Relaxed structures from a DFT study of a vacancy on B's site in BAs (F-43m)

They can include metastable forms, forms that only their symmetry keeps from distorting, and reference structures, such as a clean host or a free molecule. Many lattices were held, and may come from another functional.

A supercell with the defect (32 As and 31 B atoms, charge -3), relaxed in r2SCAN:
63
Lattice="0 9.573 0 -9.573 0 0 0 0 9.573" pbc="T T T"
B -4.787 -0.001 -0.001
B -7.191 2.382 0.037
B -4.787 4.786 -0.001
B -0.001 4.786 -0.001
B -2.384 7.19 0.037
As -8.437 1.136 1.137
As -1.138 8.435 1.137
As -3.574 1.191 1.191
As -5.985 3.588 1.184
As -1.192 3.573 1.191
As -8.383 5.999 1.191
As -3.59 5.984 1.184
As -6.001 8.381 1.191
B -7.191 0.037 2.382
B -9.536 2.382 2.382
B -4.788 2.386 2.386
B -7.187 4.786 2.386
B -2.388 4.786 2.386
B -4.787 7.186 2.386
B -0.038 7.19 2.382
B -2.384 9.535 2.382
As -5.985 1.184 3.588
As -1.192 1.191 3.573
As -8.389 3.588 3.588
As -3.586 3.585 3.585
As -5.989 5.987 3.585
As -1.186 5.984 3.588
As -8.383 8.381 3.573
As -3.59 8.387 3.588
B -4.787 -0.001 4.786
B -0.001 -0.001 4.786
B -7.187 2.386 4.786
B -2.388 2.386 4.786
B -4.787 4.786 4.786
B -0.001 4.786 4.786
B -7.187 7.186 4.786
B -2.388 7.186 4.786
As -8.383 1.191 5.999
As -3.59 1.184 5.984
As -5.989 3.585 5.987
As -1.186 3.588 5.984
As -8.389 5.984 5.984
As -3.586 5.987 5.987
As -5.985 8.387 5.984
As -1.192 8.381 5.999
B -2.384 0.037 7.19
B -4.787 2.386 7.186
B -0.038 2.382 7.19
B -7.187 4.786 7.186
B -2.388 4.786 7.186
B -9.536 7.19 7.19
B -4.788 7.186 7.186
B -7.191 9.535 7.19
As -1.138 1.137 8.435
As -6.001 1.19 8.381
As -8.383 3.573 8.381
As -3.59 3.588 8.387
As -5.985 5.984 8.387
As -1.192 5.999 8.381
As -8.437 8.435 8.435
As -3.574 8.381 8.381
B -2.384 2.382 9.535
B -7.191 7.19 9.535

A supercell with the defect (108 As and 107 B atoms, charge -3), relaxed in r2SCAN:
215
Lattice="0 14.3596 0 -14.3596 0 0 0 0 14.3596" pbc="T T T"
B -9.583 0 0
B -4.776 0 0
B -11.976 2.383 0.037
B -7.18 2.391 0
B -9.568 4.792 0.008
B 0 4.777 0
B -11.968 7.18 0
B -7.18 7.18 0
B -2.391 7.18 0
B -4.791 9.568 0.008
B 0 9.583 0
B -7.18 11.969 0
B -2.383 11.977 0.037
As -13.22 1.14 1.14
As -1.14 13.219 1.14
As -8.382 1.195 1.195
As -3.567 1.19 1.191
As -10.772 3.587 1.188
As -5.98 3.588 1.195
As -1.191 3.567 1.191
As -13.165 5.978 1.195
As -8.374 5.986 1.194
As -3.588 5.979 1.195
As -10.772 8.38 1.195
As -5.986 8.374 1.194
As -1.195 8.381 1.195
As -13.169 10.792 1.191
As -8.38 10.771 1.195
As -3.588 10.772 1.188
As -10.793 13.169 1.191
As -5.978 13.164 1.195
B -11.976 0.038 2.383
B -7.18 0 2.391
B -14.322 2.383 2.383
B -9.577 2.394 2.393
B -4.778 2.384 2.383
B -11.966 4.782 2.393
B -7.179 4.785 2.391
B -2.383 4.778 2.383
B -9.575 7.181 2.391
B -4.784 7.179 2.391
B 0 7.18 2.391
B -11.976 9.582 2.383
B -7.18 9.575 2.391
B -2.393 9.578 2.393
B -9.581 11.976 2.383
B -4.782 11.966 2.393
B -0.037 11.977 2.383
B -2.383 14.322 2.383
As -10.772 1.187 3.588
As -5.98 1.194 3.588
As -1.191 1.19 3.567
As -13.172 3.587 3.588
As -8.378 3.587 3.587
As -3.584 3.583 3.584
As -10.773 5.981 3.587
As -5.981 5.981 3.588
As -1.195 5.979 3.588
As -13.165 8.38 3.588
As -8.379 8.378 3.588
As -3.587 8.378 3.587
As -10.776 10.776 3.584
As -5.982 10.773 3.587
As -1.188 10.772 3.588
As -13.169 13.169 3.567
As -8.38 13.165 3.588
As -3.588 13.172 3.588
B -9.568 0.008 4.791
B 0 0 4.776
B -11.966 2.394 4.782
B -7.179 2.392 4.784
B -2.383 2.384 4.778
B -14.351 4.792 4.791
B -9.574 4.785 4.785
B -4.782 4.783 4.782
B -11.968 7.181 4.784
B -7.18 7.18 4.785
B -2.391 7.179 4.784
B -9.577 9.577 4.782
B -4.785 9.575 4.785
B -0.008 9.568 4.791
B -11.976 11.976 4.778
B -7.18 11.968 4.784
B -2.393 11.966 4.782
B -4.791 14.352 4.791
As -13.165 1.195 5.978
As -8.374 1.194 5.986
As -3.588 1.194 5.98
As -10.773 3.587 5.982
As -5.981 3.587 5.981
As -1.195 3.588 5.98
As -13.166 5.986 5.986
As -8.378 5.982 5.982
As -3.588 5.981 5.981
As -10.772 8.378 5.981
As -5.982 8.377 5.982
As -1.194 8.374 5.986
As -13.165 10.771 5.98
As -8.379 10.772 5.981
As -3.587 10.773 5.982
As -10.772 13.165 5.98
As -5.986 13.165 5.986
As -1.195 13.164 5.978
B -11.968 0 7.18
B -7.18 0 7.18
B -2.391 0 7.18
B -9.575 2.392 7.18
B -4.784 2.392 7.179
B 0 2.391 7.18
B -11.968 4.785 7.18
B -7.18 4.785 7.18
B -2.391 4.785 7.179
B -9.575 7.18 7.18
B -4.785 7.18 7.18
B 0 7.18 7.18
B -11.968 9.575 7.179
B -7.18 9.575 7.18
B -2.391 9.575 7.18
B -9.575 11.968 7.179
B -4.784 11.968 7.18
B 0 11.969 7.18
As -10.772 1.194 8.38
As -5.986 1.194 8.374
As -1.195 1.195 8.382
As -13.165 3.588 8.38
As -8.379 3.587 8.379
As -3.587 3.587 8.378
As -10.772 5.981 8.379
As -5.982 5.982 8.378
As -1.194 5.986 8.374
As -13.166 8.374 8.374
As -8.378 8.377 8.378
As -3.588 8.378 8.379
As -10.773 10.773 8.378
As -5.981 10.772 8.379
As -1.195 10.771 8.38
As -13.165 13.164 8.382
As -8.374 13.165 8.374
As -3.588 13.165 8.38
B -4.791 0.008 9.568
B 0 0 9.583
B -11.976 2.384 9.581
B -7.18 2.392 9.575
B -2.393 2.394 9.577
B -9.577 4.783 9.577
B -4.785 4.785 9.574
B -0.008 4.792 9.568
B -11.968 7.179 9.575
B -7.18 7.18 9.575
B -2.391 7.181 9.575
B -14.351 9.568 9.568
B -9.574 9.575 9.574
B -4.782 9.577 9.577
B -11.966 11.966 9.577
B -7.179 11.968 9.575
B -2.383 11.976 9.581
B -9.568 14.352 9.568
As -13.169 1.19 10.793
As -8.38 1.194 10.772
As -3.588 1.187 10.772
As -10.776 3.583 10.776
As -5.982 3.587 10.773
As -1.188 3.587 10.772
As -13.165 5.979 10.772
As -8.379 5.981 10.772
As -3.587 5.981 10.773
As -10.773 8.378 10.773
As -5.981 8.378 10.772
As -1.195 8.38 10.772
As -13.172 10.772 10.772
As -8.378 10.773 10.773
As -3.584 10.776 10.776
As -10.772 13.172 10.772
As -5.98 13.165 10.772
As -1.191 13.169 10.793
B -7.18 0 11.968
B -2.383 0.038 11.976
B -9.581 2.384 11.976
B -4.782 2.394 11.966
B -0.037 2.383 11.976
B -11.976 4.778 11.976
B -7.18 4.785 11.968
B -2.393 4.782 11.966
B -9.575 7.179 11.968
B -4.784 7.181 11.968
B 0 7.18 11.968
B -11.966 9.578 11.966
B -7.179 9.575 11.968
B -2.383 9.582 11.976
B -14.322 11.977 11.976
B -9.577 11.966 11.966
B -4.778 11.976 11.976
B -11.976 14.322 11.976
As -1.14 1.14 13.22
As -10.793 1.19 13.169
As -5.978 1.195 13.165
As -13.169 3.567 13.169
As -8.38 3.588 13.165
As -3.588 3.587 13.172
As -10.772 5.979 13.165
As -5.986 5.986 13.166
As -1.195 5.978 13.165
As -13.165 8.381 13.165
As -8.374 8.374 13.166
As -3.588 8.38 13.165
As -10.772 10.772 13.172
As -5.98 10.771 13.165
As -1.191 10.792 13.169
As -13.22 13.219 13.22
As -8.382 13.164 13.165
As -3.567 13.169 13.169
B -2.383 2.383 14.322
B -11.976 11.977 14.322
B -4.791 4.792 14.351
B -9.568 9.568 14.351

A supercell with the defect (32 As and 31 B atoms, charge -3), relaxed in HSE06 with r2SCAN's correction to the forces for the k-mesh:
63
Lattice="0 9.5368 0 -9.5368 0 0 0 0 9.5368" pbc="T T T"
B -7.161 2.376 0.034
B -2.374 7.163 0.035
As -8.408 1.129 1.13
As -1.133 8.404 1.133
As -3.561 1.186 1.188
As -5.963 3.574 1.182
As -1.188 3.558 1.188
As -8.351 5.976 1.188
As -3.577 5.96 1.182
As -5.978 8.349 1.188
B -7.162 0.037 2.373
B -9.5 2.375 2.373
B -4.767 2.379 2.377
B -7.158 4.769 2.377
B -2.377 4.769 2.377
B -4.768 7.16 2.377
B -0.035 7.163 2.374
B -2.374 9.502 2.374
As -5.963 1.18 3.576
As -1.188 1.186 3.561
As -8.357 3.574 3.576
As -3.573 3.571 3.573
As -5.966 5.964 3.573
As -1.182 5.96 3.577
As -8.351 8.349 3.561
As -3.577 8.354 3.577
B -9.536 0.001 4.767
B -4.768 0.002 4.768
B -7.158 2.379 4.767
B -2.377 2.379 4.767
B -9.535 4.769 4.768
B -4.767 4.769 4.767
B -7.158 7.16 4.767
B -2.377 7.16 4.768
As -8.351 1.186 5.978
As -3.576 1.18 5.963
As -5.966 3.571 5.966
As -1.182 3.574 5.963
As -8.357 5.961 5.963
As -3.573 5.964 5.966
As -1.188 8.349 5.978
As -5.963 8.355 5.963
B -2.373 0.037 7.162
B -4.767 2.379 7.158
B -0.034 2.376 7.161
B -7.158 4.77 7.158
B -2.377 4.769 7.158
B -9.5 7.164 7.162
B -4.767 7.16 7.158
B -7.161 9.503 7.161
As -1.13 1.129 8.408
As -5.978 1.186 8.351
As -8.351 3.559 8.351
As -3.576 3.574 8.357
As -5.963 5.961 8.357
As -1.188 5.976 8.351
As -3.561 8.349 8.351
As -8.408 8.407 8.408
B -4.767 0.001 9.536
B -2.373 2.375 9.5
B -9.536 4.769 9.536
B -4.768 4.769 9.535
B -7.162 7.164 9.5

A supercell with the defect (32 As and 31 B atoms, charge -3), relaxed in PBEsol with r2SCAN's correction to the forces for the k-mesh:
63
Lattice="0 9.5552 0 -9.5552 0 0 0 0 9.5552" pbc="T T T"
B -4.776 0.001 -0.001
B -7.179 2.377 0.035
B 0.001 4.779 -0.001
B -2.375 7.18 0.035
As -8.437 1.119 1.121
As -1.12 8.435 1.12
As -3.567 1.188 1.19
As -5.976 3.579 1.183
As -1.19 3.566 1.19
As -8.367 5.989 1.19
As -3.581 5.974 1.183
As -5.99 8.365 1.19
B -7.178 0.036 2.374
B -9.519 2.377 2.374
B -4.777 2.383 2.381
B -7.172 4.778 2.381
B -2.381 4.779 2.381
B -4.776 7.174 2.381
B -0.035 7.18 2.375
B -2.375 9.521 2.375
As -5.976 1.181 3.581
As -1.19 1.188 3.567
As -8.374 3.579 3.581
As -3.58 3.578 3.58
As -5.978 5.976 3.58
As -1.183 5.974 3.581
As -8.367 8.365 3.567
As -3.581 8.372 3.581
B -4.777 0.001 4.777
B 0.001 0.001 4.776
B -7.172 2.383 4.776
B -2.381 2.383 4.777
B -9.554 4.778 4.777
B -4.777 4.779 4.777
B -7.172 7.174 4.777
B -2.381 7.174 4.776
As -8.367 1.188 5.99
As -3.581 1.181 5.976
As -5.977 3.578 5.977
As -1.183 3.579 5.976
As -8.374 5.974 5.976
As -3.58 5.976 5.978
As -5.976 8.372 5.976
As -1.19 8.365 5.99
B -2.374 0.036 7.178
B -4.776 2.383 7.172
B -0.035 2.377 7.179
B -7.172 4.779 7.172
B -2.381 4.778 7.172
B -9.519 7.181 7.178
B -4.777 7.174 7.172
B -7.179 9.52 7.179
As -1.121 1.119 8.437
As -5.99 1.188 8.367
As -8.367 3.565 8.367
As -3.581 3.579 8.374
As -5.976 5.974 8.374
As -1.19 5.989 8.367
As -8.437 8.435 8.437
As -3.567 8.365 8.367
B -2.374 2.377 9.519
B -7.178 7.181 9.519
B -4.777 4.778 9.554
